Relaxed structures: CaAu3Zn3

The outermost plane of Ca on both faces of a (0001) film of CaAu3Zn3 was replaced by Sr, Ba or La. The film has 35 atoms in its cell. They relaxed, at the in-plane lattice that an earlier step gave it.

A (0001) film of CaAu3Zn3, about 10 Å thick (on the ordered crystal's own axes), relaxed in PBEsol:
35
Lattice="8.2785 0 0 -4.1392 7.1694 0 0 0 21.3749" pbc="T T F"
Ca 4.139 2.39 6.13
Zn 1.538 0.025 6.41
Zn 7.488 1.32 6.41
Zn 3.392 5.825 6.41
Au 1.355 2.548 6.824
Au -2.61 4.722 6.824
Au 1.255 7.069 6.824
Au 3.23 0.43 8.325
Au 6.291 2.582 8.325
Au 2.897 4.157 8.325
Ca 0 4.78 8.354
Zn 6.764 0.065 9.048
Zn 0.814 1.279 9.048
Zn 4.84 5.825 9.048
Zn -1.003 2.069 10.687
Ca 4.139 2.39 10.687
Au 1.341 3.215 10.687
Au -2.026 4.4 10.687
Zn 2.849 5.267 10.687
Au 0.684 6.724 10.687
Zn -1.846 7.003 10.687
Zn 6.764 0.065 12.327
Zn 0.814 1.279 12.327
Zn 4.84 5.825 12.327
Ca 0 4.78 13.021
Au 3.23 0.43 13.05
Au 6.291 2.582 13.05
Au 2.897 4.157 13.05
Au 1.355 2.548 14.55
Au -2.61 4.722 14.55
Au 1.255 7.069 14.55
Zn 1.538 0.025 14.964
Zn 7.488 1.32 14.964
Zn 3.392 5.825 14.964
Ca 4.139 2.39 15.245

A (0001) film of CaAu3Zn3, about 10 Å thick (on the ordered crystal's own axes), relaxed in r2SCAN:
35
Lattice="8.2785 0 0 -4.1392 7.1694 0 0 0 21.3749" pbc="T T F"
Ca 4.139 2.39 6.089
Zn 1.546 0.048 6.317
Zn 7.464 1.315 6.317
Zn 3.408 5.806 6.317
Au 1.32 2.577 6.744
Au -2.567 4.738 6.744
Au 1.247 7.024 6.744
Au 3.217 0.405 8.28
Au 6.319 2.584 8.28
Au 2.881 4.18 8.28
Ca 0 4.78 8.386
Zn 6.758 0.06 8.998
Zn 0.812 1.287 8.998
Zn 4.848 5.823 8.998
Zn -1.008 2.074 10.687
Ca 4.139 2.39 10.687
Au 1.36 3.176 10.687
Au -2.069 4.404 10.687
Zn 2.847 5.26 10.687
Au 0.709 6.759 10.687
Zn -1.839 7.005 10.687
Zn 6.758 0.06 12.377
Zn 0.812 1.287 12.377
Zn 4.848 5.823 12.377
Ca 0 4.78 12.989
Au 3.217 0.405 13.094
Au 6.319 2.584 13.094
Au 2.881 4.18 13.094
Au 1.32 2.577 14.631
Au -2.567 4.738 14.631
Au 1.247 7.024 14.631
Zn 1.546 0.048 15.058
Zn 7.464 1.315 15.058
Zn 3.408 5.806 15.058
Ca 4.139 2.39 15.286

A (0001) film of CaAu3Zn3, about 10 Å thick (on the ordered crystal's own axes), with Sr for the outermost Ca, relaxed in PBEsol:
35
Lattice="8.2785 0 0 -4.1392 7.1694 0 0 0 22.121" pbc="T T F"
Sr 4.139 2.39 6.197
Zn 1.541 0.036 6.804
Zn 7.477 1.317 6.804
Zn 3.4 5.817 6.804
Au 1.328 2.56 7.197
Au -2.586 4.739 7.197
Au 1.258 7.039 7.197
Au 3.254 0.462 8.697
Au 6.251 2.587 8.697
Au 2.913 4.12 8.697
Ca 0 4.78 8.755
Zn 6.767 0.083 9.422
Zn 0.827 1.267 9.422
Zn 4.823 5.819 9.422
Zn -1.001 2.08 11.06
Ca 4.139 2.39 11.06
Au 1.345 3.204 11.06
Au -2.037 4.403 11.06
Zn 2.838 5.262 11.06
Au 0.692 6.732 11.06
Zn -1.837 6.996 11.06
Zn 6.767 0.083 12.699
Zn 0.827 1.267 12.699
Zn 4.823 5.819 12.699
Au 3.254 0.462 13.424
Au 6.251 2.587 13.424
Au 2.913 4.12 13.424
Ca 0 4.78 13.366
Au 1.328 2.56 14.924
Au -2.586 4.739 14.924
Au 1.258 7.039 14.924
Zn 1.541 0.036 15.317
Zn 7.477 1.317 15.317
Zn 3.4 5.817 15.317
Sr 4.139 2.39 15.924

A (0001) film of CaAu3Zn3, about 10 Å thick (on the ordered crystal's own axes), with Sr for the outermost Ca, relaxed in r2SCAN:
35
Lattice="8.2785 0 0 -4.1392 7.1694 0 0 0 22.121" pbc="T T F"
Sr 4.139 2.39 6.126
Zn 1.549 0.057 6.713
Zn 7.455 1.313 6.713
Zn 3.414 5.799 6.713
Au 1.295 2.587 7.118
Au -2.546 4.755 7.118
Au 1.252 6.997 7.118
Au 3.244 0.433 8.655
Au 6.281 2.592 8.655
Au 2.893 4.144 8.655
Ca 0 4.78 8.78
Zn 6.761 0.08 9.374
Zn 0.828 1.274 9.374
Zn 4.828 5.815 9.374
Zn -1.007 2.084 11.06
Ca 4.139 2.39 11.06
Au 1.36 3.167 11.06
Au -2.076 4.409 11.06
Zn 2.838 5.255 11.06
Au 0.717 6.763 11.06
Zn -1.831 6.999 11.06
Zn 6.761 0.08 12.747
Zn 0.828 1.274 12.747
Zn 4.828 5.815 12.747
Ca 0 4.78 13.341
Au 3.244 0.433 13.466
Au 6.281 2.592 13.466
Au 2.893 4.144 13.466
Au 1.295 2.587 15.003
Au -2.546 4.755 15.003
Au 1.252 6.997 15.003
Zn 1.549 0.057 15.408
Zn 7.455 1.313 15.408
Zn 3.414 5.799 15.408
Sr 4.139 2.39 15.995

A (0001) film of CaAu3Zn3, about 10 Å thick (on the ordered crystal's own axes), with Ba for the outermost Ca, relaxed in PBEsol:
35
Lattice="8.2785 0 0 -4.1392 7.1694 0 0 0 22.121" pbc="T T F"
Ba 4.139 2.39 5.875
Zn 1.551 0.006 6.832
Zn 7.498 1.34 6.832
Zn 3.369 5.823 6.832
Au 1.37 2.537 7.205
Au -2.627 4.714 7.205
Au 1.257 7.088 7.205
Au 3.266 0.501 8.707
Au 6.212 2.578 8.707
Au 2.94 4.091 8.707
Ca 0 4.78 8.696
Zn 6.768 0.094 9.443
Zn 0.837 1.261 9.443
Zn 4.813 5.814 9.443
Zn -1.002 2.086 11.06
Ca 4.139 2.39 11.06
Au 1.323 3.229 11.06
Au -2.004 4.41 11.06
Zn 2.834 5.259 11.06
Au 0.682 6.7 11.06
Zn -1.832 6.994 11.06
Zn 6.768 0.094 12.678
Zn 0.837 1.261 12.678
Zn 4.813 5.814 12.678
Au 3.266 0.501 13.414
Au 6.212 2.578 13.414
Au 2.94 4.091 13.414
Ca 0 4.78 13.425
Au 1.37 2.537 14.916
Au -2.627 4.714 14.916
Au 1.257 7.088 14.916
Zn 1.551 0.006 15.289
Zn 7.498 1.34 15.289
Zn 3.369 5.823 15.289
Ba 4.139 2.39 16.246

A (0001) film of CaAu3Zn3, about 10 Å thick (on the ordered crystal's own axes), with Ba for the outermost Ca, relaxed in r2SCAN:
35
Lattice="8.2785 0 0 -4.1392 7.1694 0 0 0 22.121" pbc="T T F"
Ba 4.139 2.39 5.767
Zn 1.554 0.021 6.736
Zn 7.483 1.336 6.736
Zn 3.38 5.813 6.736
Au 1.346 2.557 7.132
Au -2.598 4.725 7.132
Au 1.252 7.057 7.132
Au 3.25 0.464 8.661
Au 6.251 2.582 8.661
Au 2.917 4.123 8.661
Ca 0 4.78 8.711
Zn 6.764 0.092 9.398
Zn 0.837 1.266 9.398
Zn 4.817 5.811 9.398
Zn -1.007 2.09 11.06
Ca 4.139 2.39 11.06
Au 1.341 3.193 11.06
Au -2.045 4.411 11.06
Zn 2.833 5.253 11.06
Au 0.704 6.735 11.06
Zn -1.826 6.996 11.06
Zn 6.764 0.092 12.723
Zn 0.837 1.266 12.723
Zn 4.817 5.811 12.723
Ca 0 4.78 13.41
Au 3.25 0.464 13.46
Au 6.251 2.582 13.46
Au 2.917 4.123 13.46
Au 1.346 2.557 14.989
Au -2.598 4.725 14.989
Au 1.252 7.057 14.989
Zn 1.554 0.021 15.385
Zn 7.483 1.336 15.385
Zn 3.38 5.813 15.385
Ba 4.139 2.39 16.354

A (0001) film of CaAu3Zn3, about 10 Å thick (on the ordered crystal's own axes), with La for the outermost Ca, relaxed in PBEsol:
35
Lattice="8.2785 0 0 -4.1392 7.1694 0 0 0 22.121" pbc="T T F"
La 4.139 2.39 6.498
Zn 1.537 0.081 6.723
Zn 7.44 1.291 6.723
Zn 3.441 5.798 6.723
Au 1.264 2.619 7.124
Au -2.503 4.765 7.124
Au 1.238 6.955 7.124
Au 3.214 0.4 8.674
Au 6.325 2.584 8.674
Au 2.879 4.185 8.674
Ca 0 4.78 8.837
Zn 6.744 0.065 9.367
Zn 0.824 1.296 9.367
Zn 4.85 5.808 9.367
Zn -0.991 2.049 11.06
Ca 4.139 2.39 11.06
Au 1.366 3.189 11.06
Au -2.06 4.392 11.06
Zn 2.86 5.287 11.06
Au 0.694 6.757 11.06
Zn -1.869 7.003 11.06
Zn 6.744 0.065 12.754
Zn 0.824 1.296 12.754
Zn 4.85 5.808 12.754
Ca 0 4.78 13.283
Au 3.214 0.4 13.447
Au 6.325 2.584 13.447
Au 2.879 4.185 13.447
Au 1.264 2.619 14.997
Au -2.503 4.765 14.997
Au 1.238 6.955 14.997
Zn 1.537 0.081 15.398
Zn 7.44 1.291 15.398
Zn 3.441 5.798 15.398
La 4.139 2.39 15.623

A (0001) film of CaAu3Zn3, about 10 Å thick (on the ordered crystal's own axes), with La for the outermost Ca, relaxed in r2SCAN:
35
Lattice="8.2785 0 0 -4.1392 7.1694 0 0 0 22.121" pbc="T T F"
La 4.139 2.39 6.415
Zn 1.546 0.091 6.609
Zn 7.427 1.293 6.609
Zn 3.445 5.785 6.609
Au 1.241 2.626 7.062
Au -2.485 4.782 7.062
Au 1.244 6.931 7.062
Au 3.195 0.387 8.622
Au 6.346 2.574 8.622
Au 2.877 4.209 8.622
Ca 0 4.78 8.838
Zn 6.742 0.062 9.338
Zn 0.822 1.3 9.338
Zn 4.853 5.807 9.338
Zn -1.001 2.06 11.06
Ca 4.139 2.39 11.06
Au 1.37 3.169 11.06
Au -2.08 4.399 11.06
Zn 2.856 5.273 11.06
Au 0.71 6.771 11.06
Zn -1.855 7.006 11.06
Zn 6.742 0.062 12.783
Zn 0.822 1.3 12.783
Zn 4.853 5.807 12.783
Ca 0 4.78 13.283
Au 3.195 0.387 13.499
Au 6.346 2.574 13.499
Au 2.877 4.209 13.499
Au 1.241 2.626 15.059
Au -2.485 4.782 15.059
Au 1.244 6.931 15.059
Zn 1.546 0.091 15.512
Zn 7.427 1.293 15.512
Zn 3.445 5.785 15.512
La 4.139 2.39 15.706
